Cu4AuSn (C2)

This crystal was derived from Au5Sn (R32) by replacing 80% of the Au by Cu in an ordered pattern.

VASP relaxed the cell in r2SCAN, with PBE PAW potentials (Cu, Sn_d, Au), a 500 eV cutoff, Gaussian smearing of 0.1 eV. A copy was also relaxed with the hybrid HISS (our DFT code), the machine-learned potential PET-OMAD-S and LDA (our DFT code).

Computing times, on virtual CPUs of a shared AMD EPYC server
Method | k-points | One run
r2SCAN (VASP) | 9×9×9 | not given
LDA (our DFT code) | 9×9×9 | 75 s on 1 CPU
HISS (our DFT code) | 7×7×7 | 2.6 min on 4 CPUs
PET-OMAD-S | n/a | under 1 s on 1 CPU
One run is the wall time to compute the 6-atom cell from scratch, at fixed geometry with those k-points, plus any analysis of its bands, orbitals and charges, which differs between methods.

Optical values are for the mean permittivity over polarisations, from direct transitions, broadened by 0.1 eV or more, and lack excitons, local fields and phonons. They have a k-mesh of their own (14×14×14), which can leave them a few per cent off. Free electrons have Gaussian fillings of 0.2 eV here, and an assumed damping of 0.1 eV. In tests on known metals, the reflectance of orange or red light was typically 5 points off, but up to 30 in coloured ones such as copper and gold. In tests on known crystals, the index and extinction at 193 nm were typically 0.1 off, and at times 0.6. HISS tends to make a metal's bands too wide and its moments too large, so a GGA is often nearer to measurement. HISS is a doubly range-separated hybrid on PBE, with exact exchange only at middle range. The density of states is a broadened average over interpolated bands, and can be 20% or more from the value at the Fermi level itself.

The crystal is monoclinic (C2). Its primitive cell in fractional coordinates:
a, b, c = 5.214, 5.255, 5.214 Å; α, β, γ = 53.11°, 54.13°, 53.11°
Sn 0.5134 0.5 0.4866
Cu 0.1676 0.1774 0.1601
Cu 0.8399 0.8226 0.8324
Cu 0.6676 0.3222 0.0058
Cu 0.9942 0.6778 0.3324
Au 0.3173 0 0.6827

At 0 K, PET-OMAD-S finds no imaginary vibration in a supercell of 48 atoms. Its r2SCAN energy of mixing from Au5Sn and Cu5Sn in the R32 structure is −19 meV/atom.

Property | Method and value
Formation energy (eV/atom) | r2SCAN gives 0.014, PET-OMAD-S gives −0.014, LDA gives −0.007
Volume per atom (Å³) | r2SCAN gives 14.25, HISS gives 14.49, PET-OMAD-S gives 13.96, LDA gives 13.51
Reflectance at 589 nm (%) | r2SCAN gives 71.1
Refractive index at 589 nm | r2SCAN gives 1.64
Extinction coefficient at 193 nm | r2SCAN gives 1.86
Bulk modulus (GPa) | PET-OMAD-S gives 133
Density of states within 0.4 eV of E_F (states/eV per atom) | r2SCAN gives 0.27, HISS gives 0.20, LDA gives 0.27

It has no band gap in r2SCAN. It has none in HISS either.